Relaxed structures: YScAl2N4

Films of YScAl2N4 with (11-20) faces were cut to different thicknesses. Each has the bulk's composition, and bare surfaces. The in-plane lattice was held at the bulk's, and all atoms relaxed.

YScAl2N4 (R3m), relaxed in HSE06:
{"group": "R3m", "cell": {"a": 3.103, "c": 30.306}, "sites": [["Al", "3a", 0, 0, 0.2451], ["Al", "3a", 0, 0, 0.5024], ["N", "3a", 0, 0, 0.1319], ["N", "3a", 0, 0, 0.3792], ["N", "3a", 0, 0, 0.615], ["N", "3a", 0, 0, 0.8736], ["Sc", "3a", 0, 0, 0.7558], ["Y", "3a", 0, 0, 0.997]]}

YScAl2N4 (R3m), relaxed in r2SCAN+SOC:
{"group": "R3m", "cell": {"a": 3.108, "c": 30.422}, "sites": [["Al", "3a", 0, 0, 0.2451], ["Al", "3a", 0, 0, 0.5024], ["N", "3a", 0, 0, 0.1321], ["N", "3a", 0, 0, 0.3793], ["N", "3a", 0, 0, 0.6147], ["N", "3a", 0, 0, 0.8735], ["Sc", "3a", 0, 0, 0.7559], ["Y", "3a", 0, 0, 0.997]]}

The (11-20) surface of YScAl2N4 (R3m), 4.7 Å film, relaxed in HSE06:
24
Lattice="10.2599 0.0003 0 -0.9383 5.2911 0 0 0 16.1004" pbc="T T F"
Y 9.769 1.576 6.136
N 1.266 0.41 6.332
Sc 2.532 1.948 6.549
N 5.977 1.901 6.572
N 3.396 3.87 6.55
N 7.663 5.177 6.567
Al 5.245 0.198 6.733
Al 6.907 3.491 6.769
Al 7.526 0.849 8.05
N 3.832 1.125 8.05
N 8.186 2.646 8.05
N 0.929 2.709 8.05
Al 4.687 2.846 8.05
Y -0.788 4.511 8.05
Sc 2.034 4.475 8.05
N 5.542 4.547 8.05
Al 6.907 3.491 9.331
Al 5.245 0.198 9.367
N 5.977 1.901 9.528
N 3.396 3.87 9.55
N 7.663 5.177 9.533
Sc 2.532 1.948 9.551
N 1.266 0.41 9.769
Y 9.769 1.576 9.964

The (11-20) surface of YScAl2N4 (R3m), 4.7 Å film, relaxed in r2SCAN:
24
Lattice="10.3 0.0038 0 -0.9402 5.3017 0 0 0 16.1004" pbc="T T F"
Y 9.814 1.579 6.122
N 1.275 0.402 6.332
Sc 2.545 1.955 6.544
N 3.406 3.89 6.549
N 5.984 1.918 6.569
N 7.697 5.189 6.572
Al 5.259 0.209 6.727
Al 6.942 3.494 6.762
Al 7.573 0.832 8.05
N 3.844 1.139 8.05
N 8.207 2.645 8.05
N 0.937 2.704 8.05
Al 4.709 2.861 8.05
Y -0.778 4.51 8.05
Sc 2.042 4.488 8.05
N 5.559 4.565 8.05
Al 6.942 3.494 9.339
Al 5.259 0.209 9.374
N 5.984 1.918 9.531
N 7.697 5.189 9.528
Sc 2.545 1.955 9.557
N 3.406 3.89 9.551
N 1.275 0.402 9.769
Y 9.814 1.579 9.978

The (11-20) surface of YScAl2N4 (R3m), 4.7 Å film, relaxed in r2SCAN+SOC:
24
Lattice="10.2981 0.0039 0 -0.94 5.3006 0 0 0 16.1004" pbc="T T F"
Y 9.816 1.579 6.127
N 1.278 0.401 6.337
Sc 2.549 1.955 6.542
N 5.977 1.921 6.564
N 3.403 3.892 6.55
N 7.697 5.185 6.573
Al 5.257 0.212 6.727
Al 6.941 3.49 6.761
Al 7.578 0.824 8.05
N 3.844 1.141 8.05
N 8.205 2.64 8.05
N 0.935 2.704 8.05
Al 4.704 2.865 8.05
Y -0.779 4.504 8.05
Sc 2.038 4.49 8.05
N 5.557 4.566 8.05
Al 6.941 3.49 9.34
Al 5.257 0.212 9.373
N 5.977 1.921 9.537
N 7.697 5.185 9.527
Sc 2.549 1.955 9.558
N 3.403 3.892 9.55
N 1.278 0.401 9.764
Y 9.816 1.579 9.974

The (11-20) surface of YScAl2N4 (R3m), 6.2 Å film, relaxed in HSE06:
32
Lattice="10.2599 0.0003 0 -0.9383 5.2911 0 0 0 17.6506" pbc="T T F"
Y 9.773 2.713 6.168
N 0.584 4.746 6.438
N 8.562 0.291 6.465
Sc 2.52 1.391 6.541
N 5.971 2.011 6.679
N 3.465 3.498 6.662
Al 6.843 3.875 6.939
Al 4.221 5.283 6.933
Al 7.39 1.246 7.564
N 0.985 2.063 7.761
N 8.339 3.032 7.775
Al 4.698 2.675 7.922
Sc 1.932 4.023 7.891
Y 9.241 5.288 7.926
N 3.814 0.785 8.011
N 5.557 4.703 8.082
N 6.026 2.057 9.569
N 3.345 3.43 9.64
Al 5.167 0.029 9.728
Y 9.711 2.642 9.725
Sc 2.401 1.378 9.76
N 8.808 0.387 9.876
N 0.515 4.708 9.89
Al 6.921 3.892 10.087
Al 7.312 1.229 10.711
Al 4.69 2.638 10.717
N 3.934 0.852 10.988
N 5.502 4.657 10.972
Sc 2.051 4.037 11.11
N 1.053 2.101 11.213
N 8.093 2.936 11.186
Y 10.242 0.068 11.483

The (11-20) surface of YScAl2N4 (R3m), 6.2 Å film, relaxed in PBEsol:
32
Lattice="10.2523 0.0004 0 -0.9376 5.287 0 0 0 17.6506" pbc="T T F"
Y 9.729 2.638 6.203
N 0.59 4.739 6.443
N 8.563 0.358 6.506
Sc 2.515 1.371 6.541
N 5.973 1.996 6.702
N 3.469 3.5 6.655
Al 5.173 0.012 6.918
Al 6.839 3.897 6.92
Al 7.382 1.266 7.688
N 0.977 2.052 7.766
N 8.315 3.068 7.821
Al 4.676 2.678 7.935
Sc 1.933 4.011 7.883
Y 9.263 5.256 7.935
N 3.81 0.778 8.024
N 5.561 4.678 8.111
N 6.03 2.034 9.54
N 3.341 3.422 9.626
Al 5.145 0.035 9.716
Y 9.732 2.613 9.715
N 8.784 0.425 9.829
Sc 2.402 1.367 9.768
N 0.508 4.696 9.884
Al 6.914 3.91 9.962
Al 7.308 1.254 10.731
Al 4.704 2.656 10.732
N 5.505 4.64 10.948
N 3.938 0.856 10.996
N 8.094 3.002 11.145
Sc 2.046 4.015 11.109
N 1.058 2.095 11.208
Y 9.261 5.282 11.448

The (11-20) surface of YScAl2N4 (R3m), 6.2 Å film, relaxed in r2SCAN:
32
Lattice="10.3 0.0038 0 -0.9402 5.3017 0 0 0 17.6506" pbc="T T F"
Y -0.475 2.723 6.148
N 8.603 0.275 6.442
N 0.59 4.756 6.439
Sc 2.533 1.401 6.537
N 5.993 2.038 6.675
N 3.471 3.506 6.668
Al 6.871 3.878 6.929
Al 4.224 5.288 6.925
Al 7.422 1.242 7.507
N 0.993 2.065 7.767
N 8.376 3.022 7.752
Al 4.717 2.688 7.923
Sc 1.931 4.035 7.897
Y 9.275 5.3 7.926
N 3.837 0.796 8.011
N 5.578 4.733 8.059
N 6.048 2.082 9.592
N 3.367 3.447 9.64
Al 5.187 0.037 9.728
Y 9.745 2.649 9.725
Sc 2.401 1.384 9.754
N 8.847 0.371 9.899
N 0.523 4.716 9.883
Al 6.952 3.892 10.143
Al 7.341 1.227 10.722
Al 4.694 2.637 10.726
N 3.941 0.855 10.983
N 5.523 4.689 10.976
Sc 2.063 4.052 11.113
N 1.06 2.105 11.211
N 8.133 2.926 11.209
Y -0.004 0.072 11.502

The (11-20) surface of YScAl2N4 (R3m), 6.2 Å film, relaxed in r2SCAN+SOC:
32
Lattice="10.2981 0.0039 0 -0.94 5.3006 0 0 0 17.6506" pbc="T T F"
Y -0.475 2.723 6.148
N 8.602 0.274 6.441
N 0.59 4.755 6.439
Sc 2.532 1.401 6.537
N 5.992 2.037 6.675
N 3.471 3.506 6.667
Al 6.87 3.877 6.929
Al 4.224 5.288 6.924
Al 7.421 1.241 7.507
N 0.992 2.065 7.767
N 8.375 3.021 7.752
Al 4.716 2.688 7.923
Sc 1.931 4.034 7.897
Y 9.273 5.3 7.926
N 3.836 0.796 8.011
N 5.577 4.731 8.058
N 6.047 2.081 9.592
N 3.366 3.446 9.64
Al 5.186 0.037 9.728
Y 9.743 2.649 9.725
Sc 2.401 1.384 9.754
N 8.845 0.37 9.899
N 0.522 4.715 9.884
Al 6.951 3.891 10.143
Al 7.34 1.226 10.722
Al 4.694 2.638 10.726
N 3.941 0.855 10.983
N 5.522 4.687 10.976
Sc 2.062 4.051 11.113
N 1.06 2.105 11.212
N 8.132 2.924 11.21
Y -0.005 0.073 11.503

The (11-20) surface of YScAl2N4 (R3m), 7.8 Å film, relaxed in HSE06:
40
Lattice="10.2599 0.0003 0 -0.9383 5.2911 0 0 0 19.2008" pbc="T T F"
Y 9.367 2.253 6.177
N 0.73 5.004 6.318
N 8.501 0.301 6.454
Sc 2.559 1.475 6.477
N 3.593 3.57 6.657
N 6.05 1.96 6.812
Al 5.264 0.07 6.928
Al 6.78 3.853 6.912
N 0.925 2.097 7.746
Sc 1.942 4.06 7.804
Y -0.891 5.163 7.825
N 8.223 3.126 7.961
N 3.891 0.777 8.093
Al 4.687 2.68 8.097
Al 7.332 1.293 8.157
N 5.583 4.661 8.204
N 8.639 0.547 9.6
Sc 2.49 1.359 9.6
N 6.077 2.065 9.6
Y 9.797 2.548 9.6
N 3.42 3.356 9.6
Al 6.865 3.995 9.6
N 0.552 4.721 9.6
Al 4.175 5.197 9.6
Al 7.332 1.293 11.044
N 5.583 4.661 10.997
N 3.891 0.777 11.108
Al 4.687 2.68 11.104
N 8.223 3.126 11.24
Sc 1.942 4.06 11.397
Y -0.891 5.163 11.376
N 0.925 2.097 11.454
Al 5.264 0.07 12.273
Al 6.78 3.853 12.289
N 6.05 1.96 12.389
N 3.593 3.57 12.544
N 8.501 0.301 12.747
Sc 2.559 1.475 12.723
N 0.73 5.004 12.882
Y 9.367 2.253 13.024

The (11-20) surface of YScAl2N4 (R3m), 7.8 Å film, relaxed in PBEsol:
40
Lattice="10.2523 0.0004 0 -0.9376 5.287 0 0 0 19.2008" pbc="T T F"
Y 9.409 2.284 6.202
N 0.725 4.992 6.341
N 8.493 0.339 6.484
Sc 2.566 1.478 6.495
N 3.57 3.557 6.652
N 6.035 1.956 6.81
Al 5.248 0.064 6.907
Al 6.775 3.851 6.891
N 0.93 2.093 7.762
Sc 1.936 4.056 7.829
Y -0.896 5.159 7.842
N 8.217 3.122 7.968
N 3.877 0.781 8.094
Al 7.35 1.266 8.129
Al 4.674 2.687 8.103
N 5.574 4.641 8.201
N 8.645 0.534 9.6
Sc 2.473 1.361 9.6
N 6.064 2.028 9.6
Y 9.789 2.539 9.6
N 3.405 3.366 9.6
Al 6.879 3.962 9.6
N 0.553 4.716 9.6
Al 4.178 5.237 9.6
N 5.574 4.641 11
N 3.877 0.781 11.107
Al 7.35 1.266 11.071
Al 4.674 2.687 11.098
N 8.217 3.122 11.233
N 0.93 2.093 11.438
Sc 1.936 4.056 11.372
Y -0.896 5.159 11.359
Al 5.248 0.064 12.294
Al 6.775 3.851 12.31
N 6.035 1.956 12.391
N 3.57 3.557 12.549
N 8.493 0.339 12.716
Sc 2.566 1.478 12.706
N 0.725 4.992 12.86
Y 9.409 2.284 12.998

The (11-20) surface of YScAl2N4 (R3m), 7.8 Å film, relaxed in r2SCAN:
40
Lattice="10.3 0.0038 0 -0.9402 5.3017 0 0 0 19.2008" pbc="T T F"
Y 9.416 2.27 6.164
N 0.733 5.007 6.31
N 8.531 0.314 6.459
Sc 2.576 1.478 6.47
N 3.605 3.578 6.655
N 6.068 1.968 6.815
Al 5.282 0.07 6.92
Al 6.81 3.866 6.901
N 0.936 2.099 7.745
Sc 1.948 4.065 7.799
Y -0.894 5.173 7.821
N 8.252 3.133 7.954
N 3.911 0.78 8.091
Al 7.364 1.298 8.149
Al 4.705 2.687 8.095
N 5.604 4.672 8.198
N 8.665 0.549 9.6
Sc 2.497 1.361 9.6
N 6.104 2.075 9.6
Y 9.837 2.555 9.6
N 3.443 3.365 9.6
Al 6.885 4.009 9.6
N 0.555 4.732 9.6
Al 4.19 5.208 9.6
N 5.604 4.672 11.002
N 3.911 0.78 11.109
Al 7.364 1.298 11.052
Al 4.705 2.687 11.106
N 8.252 3.133 11.247
Sc 1.948 4.065 11.402
Y -0.894 5.173 11.38
N 0.936 2.099 11.455
Al 5.282 0.07 12.281
Al 6.81 3.866 12.299
N 6.068 1.968 12.386
N 3.605 3.578 12.545
N 8.531 0.314 12.741
Sc 2.576 1.478 12.73
N 0.733 5.007 12.89
Y 9.416 2.27 13.037

The (11-20) surface of YScAl2N4 (R3m), 7.8 Å film, relaxed in r2SCAN+SOC:
40
Lattice="10.2981 0.0039 0 -0.94 5.3006 0 0 0 19.2008" pbc="T T F"
Y 9.405 2.265 6.162
N 0.736 5.006 6.311
N 8.533 0.307 6.451
Sc 2.574 1.479 6.47
N 3.607 3.579 6.656
N 6.07 1.967 6.815
Al 5.282 0.071 6.92
Al 6.809 3.865 6.902
N 0.935 2.098 7.744
Sc 1.948 4.064 7.798
Y -0.892 5.171 7.819
N 8.249 3.132 7.958
N 3.911 0.781 8.091
Al 4.703 2.688 8.095
Al 7.359 1.3 8.155
N 5.605 4.672 8.198
N 8.663 0.55 9.6
Sc 2.497 1.361 9.6
N 6.101 2.074 9.6
Y 9.837 2.555 9.6
N 3.443 3.366 9.6
Al 6.889 4.008 9.6
N 0.556 4.731 9.6
Al 4.187 5.205 9.6
Al 7.359 1.3 11.046
N 5.605 4.672 11.003
N 3.911 0.781 11.11
Al 4.703 2.688 11.106
N 8.249 3.132 11.243
Sc 1.948 4.064 11.403
Y -0.892 5.171 11.381
N 0.935 2.098 11.456
Al 5.282 0.071 12.281
Al 6.809 3.865 12.299
N 6.07 1.967 12.386
N 3.607 3.579 12.545
Sc 2.574 1.479 12.731
N 8.533 0.307 12.75
N 0.736 5.006 12.89
Y 9.405 2.265 13.039
